Relaxed structures: LuNbO4

In LuNbO4, every Lu atom was replaced by Sc or La. Each began in the structure of LuNbO4, and the atoms and the lattice relaxed within its symmetry.

LuNbO4 (I41/amd), relaxed in r2SCAN (VASP):
{"group": "I4_1/amd", "origin": 2, "cell": {"a": 7.153, "c": 6.607}, "sites": [["Lu", "4b", 0, 0.25, 0.375], ["Nb", "4a", 0, 0.25, 0.875], ["O", "16h", 0, 0.0557, 0.6921]]}

LuNbO4 (I41/amd), relaxed in SCAN (VASP):
{"group": "I4_1/amd", "origin": 2, "cell": {"a": 7.121, "c": 6.576}, "sites": [["Lu", "4b", 0, 0.25, 0.375], ["Nb", "4a", 0, 0.25, 0.875], ["O", "16h", 0, 0.0554, 0.6917]]}

LuNbO4 (I41/amd), relaxed in WC (SIESTA):
{"group": "I4_1/amd", "origin": 2, "cell": {"a": 7.13, "c": 6.586}, "sites": [["Lu", "4b", 0, 0.25, 0.375], ["Nb", "4a", 0, 0.25, 0.875], ["O", "16h", 0, 0.0547, 0.6906]]}

ScNbO4 (I41/amd), unstable to distortion according to a learned potential, relaxed in PBEsol (VASP):
{"group": "I4_1/amd", "origin": 2, "cell": {"a": 6.876, "c": 6.541}, "sites": [["Nb", "4a", 0, 0.25, 0.875], ["O", "16h", 0, 0.0456, 0.694], ["Sc", "4b", 0, 0.25, 0.375]]}

ScNbO4 (I41/amd), unstable to distortion according to a learned potential, relaxed in SCAN (VASP):
{"group": "I4_1/amd", "origin": 2, "cell": {"a": 6.879, "c": 6.567}, "sites": [["Nb", "4a", 0, 0.25, 0.875], ["O", "16h", 0, 0.0464, 0.6944], ["Sc", "4b", 0, 0.25, 0.375]]}

ScNbO4 (I41/amd), unstable to distortion according to a learned potential, relaxed in WC (SIESTA):
{"group": "I4_1/amd", "origin": 2, "cell": {"a": 6.868, "c": 6.567}, "sites": [["Nb", "4a", 0, 0.25, 0.875], ["O", "16h", 0, 0.0451, 0.6931], ["Sc", "4b", 0, 0.25, 0.375]]}

LaNbO4 (I41/amd), relaxed in r2SCAN (VASP):
{"group": "I4_1/amd", "origin": 2, "cell": {"a": 7.58, "c": 6.88}, "sites": [["La", "4b", 0, 0.25, 0.375], ["Nb", "4a", 0, 0.25, 0.875], ["O", "16h", 0, 0.0653, 0.6995]]}

LaNbO4 (I41/amd), relaxed in SCAN (VASP):
{"group": "I4_1/amd", "origin": 2, "cell": {"a": 7.554, "c": 6.871}, "sites": [["La", "4b", 0, 0.25, 0.375], ["Nb", "4a", 0, 0.25, 0.875], ["O", "16h", 0, 0.0649, 0.7001]]}

LaNbO4 (I41/amd), relaxed in WC (SIESTA):
{"group": "I4_1/amd", "origin": 2, "cell": {"a": 7.58, "c": 6.846}, "sites": [["La", "4b", 0, 0.25, 0.375], ["Nb", "4a", 0, 0.25, 0.875], ["O", "16h", 0, 0.0654, 0.6971]]}

LaNbO4 (I41/amd), held on the lattice of LuNbO4, relaxed in r2SCAN (VASP):
{"group": "I4_1/amd", "origin": 2, "cell": {"a": 7.153, "c": 6.607}, "sites": [["La", "4b", 0, 0.25, 0.375], ["Nb", "4a", 0, 0.25, 0.875], ["O", "16h", 0, 0.061, 0.694]]}

LaNbO4 (I41/amd), held on the lattice of LuNbO4, relaxed in PBEsol (VASP):
{"group": "I4_1/amd", "origin": 2, "cell": {"a": 7.136, "c": 6.56}, "sites": [["La", "4b", 0, 0.25, 0.375], ["Nb", "4a", 0, 0.25, 0.875], ["O", "16h", 0, 0.061, 0.6924]]}

LaNbO4 (I41/amd), held on the lattice of LuNbO4, relaxed in SCAN (VASP):
{"group": "I4_1/amd", "origin": 2, "cell": {"a": 7.121, "c": 6.577}, "sites": [["La", "4b", 0, 0.25, 0.375], ["Nb", "4a", 0, 0.25, 0.875], ["O", "16h", 0, 0.0607, 0.6941]]}

LaNbO4 (I41/amd), held on the lattice of LuNbO4, relaxed in WC (SIESTA):
{"group": "I4_1/amd", "origin": 2, "cell": {"a": 7.13, "c": 6.586}, "sites": [["La", "4b", 0, 0.25, 0.375], ["Nb", "4a", 0, 0.25, 0.875], ["O", "16h", 0, 0.0611, 0.6916]]}
